Relaxed structures: MgSiO3

In MgSiO3, one Si atom in 8 was replaced by Al, Ga or Sn. All runs used one cell of 40 atoms, in which the atoms and the lattice relaxed.

Al substituting for Si in MgSiO3 (R32), 1 in 8, spin-polarized, relaxed in PBE (VASP):
{"group": "R3", "cell": {"a": 9.824, "c": 12.965}, "sites": [["Al", "3a", 0, 0, 0.1039], ["Mg", "3a", 0, 0, 0.3947], ["Mg", "3a", 0, 0, 0.6082], ["Mg", "9b", 0.1664, 0.8308, 0.9392], ["Mg", "9b", 0.1673, 0.3358, 0.7268], ["O", "9b", 0.0005, 0.1392, 0.9946], ["O", "9b", 0.0026, 0.8289, 0.5011], ["O", "9b", 0.009, 0.8315, 0.1686], ["O", "9b", 0.0097, 0.3408, 0.1654], ["O", "9b", 0.0307, 0.1965, 0.333], ["O", "9b", 0.0312, 0.6964, 0.3352], ["O", "9b", 0.1655, 0.4692, 0.3334], ["O", "9b", 0.1674, 0.1571, 0.8326], ["Si", "3a", 0, 0, 0.9033], ["Si", "9b", 0.0003, 0.4995, 0.0986], ["Si", "9b", 0.1653, 0.8305, 0.2348]]}

Ga substituting for Si in MgSiO3 (R32), 1 in 8, spin-polarized, relaxed in PBE (VASP):
{"group": "R3", "cell": {"a": 9.854, "c": 13.015}, "sites": [["Ga", "3a", 0, 0, 0.1095], ["Mg", "3a", 0, 0, 0.3955], ["Mg", "3a", 0, 0, 0.6088], ["Mg", "9b", 0.1656, 0.8295, 0.9403], ["Mg", "9b", 0.1672, 0.3354, 0.7267], ["O", "9b", 0.0037, 0.8305, 0.5018], ["O", "9b", 0.008, 0.8238, 0.1698], ["O", "9b", 0.011, 0.341, 0.1648], ["O", "9b", 0.0309, 0.1963, 0.3326], ["O", "9b", 0.032, 0.6966, 0.3361], ["O", "9b", 0.1418, 0.0022, 0.9904], ["O", "9b", 0.1652, 0.4691, 0.3331], ["O", "9b", 0.1672, 0.1565, 0.8312], ["Si", "3a", 0, 0, 0.9025], ["Si", "9b", 0.0009, 0.4999, 0.0987], ["Si", "9b", 0.1666, 0.8292, 0.2357]]}

Sn substituting for Si in MgSiO3 (R32), 1 in 8, relaxed in PBE (VASP):
{"group": "R3", "cell": {"a": 9.901, "c": 13.083}, "sites": [["Mg", "3a", 0, 0, 0.3953], ["Mg", "3a", 0, 0, 0.6078], ["Mg", "9b", 0.0058, 0.5021, 0.392], ["Mg", "9b", 0.1651, 0.8313, 0.9417], ["O", "9b", 0.0047, 0.8315, 0.5023], ["O", "9b", 0.0063, 0.8158, 0.1714], ["O", "9b", 0.0121, 0.3413, 0.1642], ["O", "9b", 0.0316, 0.6968, 0.337], ["O", "9b", 0.0316, 0.1963, 0.3315], ["O", "9b", 0.1459, 0.0057, 0.9902], ["O", "9b", 0.166, 0.1565, 0.8303], ["O", "9b", 0.1674, 0.4697, 0.3325], ["Si", "3a", 0, 0, 0.8983], ["Si", "9b", 0.0013, 0.5008, 0.0993], ["Si", "9b", 0.1683, 0.8278, 0.2378], ["Sn", "3a", 0, 0, 0.1083]]}
